Computed properties of Zn3WN4 (Pmc21)

Zn3WN4 was modelled from Zn3WN4 (Pmn21) by rearranging the Zn and W atoms into a pattern of space group Pmc21.

Method
PBEsol: plane-wave DFT (VASP), gave the structure
HSE06@PBE: hybrid DFT (GPAW), at the PBEsol geometry
MACE-MPA-0: machine-learned potential, relaxed for itself
GLLB-SC: DFT with a model potential (GPAW), at the PBEsol geometry

Computing times, on virtual CPUs of a shared server
Method | k-points | One run
PBEsol (VASP) | 4×4×5 | not given
GLLB-SC (GPAW) | 4×4×5 | 4.4 min on 4 CPUs
HSE06@PBE (GPAW) | 2×2×3 | 4.8 min on 4 CPUs
MACE-MPA-0 | n/a | under 1 s on 1 CPU
One run is the wall time to compute the 16-atom cell from scratch, at fixed geometry with those k-points, plus any analysis of its bands, orbitals and charges, which differs between methods.

Spin-orbit coupling is left out of the properties listed below, though the crystal holds W. In GLLB-SC, the conduction edge lies off the points of symmetry and was only roughly located, which at times puts the electron mass 10% or more off. In PBEsol, the valence edge lies off the points of symmetry and was only roughly located, which at times puts the hole mass 10% or more off.

Structure
Orthorhombic, Pmc21 (No. 26), with a = 6.570 Å, b = 5.634 Å, c = 5.380 Å
N 4c (0.273, 0.323, 0.118), 2a (0, 0.178, 0.616), 2b (1/2, 0.154, 0.581)
Zn 4c (0.229, 0.656, 0.244), 2a (0, 0.138, 0.259)
W 2b (1/2, 0.161, 0.224)

Zn has 4 N at 1.90 to 2.26 Å; W has 4 N at 1.84 to 1.94 Å.

Stability
At 0 K, MACE-MPA-0 finds no imaginary vibration in a supercell of 32 atoms. In PBEsol another ordering, of space group Pmn21, lies 152 meV/atom lower.

Properties
Property | Method and value
Band gap (eV) | PBEsol gives 0.72, HSE06@PBE gives 1.92, GLLB-SC gives 1.52
Formation energy (eV/atom) | PBEsol gives −0.191, MACE-MPA-0 gives −0.165
Volume per atom (Å³) | PBEsol gives 12.45, MACE-MPA-0 gives 12.90
Bulk modulus (GPa) | MACE-MPA-0 gives 99
Harmonic-mean electron mass (m_e) | GLLB-SC gives 0.939
Harmonic-mean hole mass (m_e) | PBEsol gives 1.39, GLLB-SC gives 1.69

In PBEsol the gap is nearly direct; the conduction edge is mainly W d and N p.

Experiment
A sample of this composition has been made, with a cell that fits Pmn21 (Rom et al., 2024).